Relaxed structures: TaMoSSe3

One point defect at a time was put into TaMoSSe3: Se-on-S antisite; Se vacancy (site 2 of 3); Mo vacancy. The perfect cell has 24 atoms. Its lattice was held, and the atoms relaxed.

A neutral Se-on-S antisite in TaMoSSe3 (P3m1), 24-atom cell, relaxed in PBE+D3(BJ) (VASP):
{"group": "P3m1", "cell": {"a": 6.645, "c": 12.482}, "sites": [["Mo", "1c", "2/3", "1/3", 0.7521], ["Mo", "3d", 0.1666, 0.3333, 0.7517], ["S", "3d", 0.1655, 0.3309, 0.1201], ["Se", "1a", 0, 0, 0.6192], ["Se", "1a", 0, 0, 0.8847], ["Se", "1c", "2/3", "1/3", 0.1104], ["Se", "1c", "2/3", "1/3", 0.3777], ["Se", "3d", 0.0006, 0.5003, 0.8845], ["Se", "3d", 0.1661, 0.3321, 0.3845], ["Se", "3d", 0.5002, 0.0005, 0.6191], ["Ta", "1a", 0, 0, 0.2444], ["Ta", "3d", 0.0112, 0.5056, 0.2439]]}

A neutral Mo vacancy in TaMoSSe3 (P3m1), 24-atom cell, relaxed in PBE+D3(BJ) (VASP):
{"group": "P3m1", "cell": {"a": 6.645, "c": 12.482}, "sites": [["Mo", "3d", 0.1675, 0.3351, 0.7528], ["S", "1c", "2/3", "1/3", 0.1197], ["S", "3d", 0.1659, 0.3319, 0.1177], ["Se", "1a", 0, 0, 0.6201], ["Se", "1a", 0, 0, 0.8855], ["Se", "1c", "2/3", "1/3", 0.379], ["Se", "3d", 0.0002, 0.5001, 0.8841], ["Se", "3d", 0.1665, 0.333, 0.3813], ["Se", "3d", 0.5019, 0.0039, 0.6233], ["Ta", "1a", 0, 0, 0.2416], ["Ta", "3d", 0.0032, 0.5016, 0.2412]]}
